Trigonal Sc4SbAs3O12 from first principles

Sc4SbAs3O12 was derived from LuBiO3 (R3c) by replacing Bi by As, then replacing Lu by Sc, then replacing 25% of the As by Sb in an ordered pattern.

We optimised the atoms and lattice with plane-wave HSE06 in our DFT code, keeping the symmetry. We then ran MS2 (VASP) on the result. For comparison we relaxed it with r2SCAN (our DFT code) and the machine-learned potential MACE-MPA-0+D3(BJ).

Computing times, on virtual CPUs of a shared AMD EPYC server
Method | k-points | One run
HSE06 (our DFT code) | 4×4×4 | 1.7 min on 4 CPUs
r2SCAN (our DFT code) | 4×4×4 | 70 s on 1 CPU
MS2 (VASP) | 4×4×4 | not given
MVS (VASP) | 4×4×4 | not given
HSE12s (VASP) | 2×2×2 | not given
MACE-MPA-0+D3(BJ) | n/a | under 1 s on 1 CPU
One run is the wall time to compute the 20-atom cell from scratch, at fixed geometry with those k-points, plus any analysis of its bands, orbitals and charges, which differs between methods.

Spin-orbit coupling is left out of the properties listed below, though the crystal holds Sb.

Trigonal, R3m (No. 160, hexagonal axes), with a = 11.527 Å, c = 7.632 Å
O 9b (0.5903, 0.1805, 0.106), 9b (0.0927, 0.1854, 0.104), 18c (0.0944, 0.4079, 0.107)
Sc 3a (0, 0, 0.988), 9b (0.1659, 0.3318, 0.331)
Sb 3a (0, 0, 0.606)
As 9b (0.3341, 0.1670, 0.303)

Sc has 6 O at 2.00 to 2.27 Å; Sb has 3 O at 1.99 Å; As has 3 O at 1.79 to 1.80 Å.

Property | HSE06 | r2SCAN | MACE-MPA-0+D3(BJ) | MS2
Band gap (eV) | 5.37 | 4.41 | n/a | 4.28
Formation energy (eV/atom) | −2.458 | −2.548 | −2.558 | n/a
Volume per atom (Å³) | 14.64 | 14.61 | 14.81 | n/a
Bulk modulus (GPa) | n/a | n/a | 85 | n/a
Harmonic-mean electron mass (m_e) | 0.860 | 0.946 | n/a | 0.917
Harmonic-mean hole mass (m_e) | n/a | 1.84 | n/a | n/a

In HSE06 the gap is indirect.

At 0 K, PBEsol in our DFT code finds no imaginary vibration at the zone centre.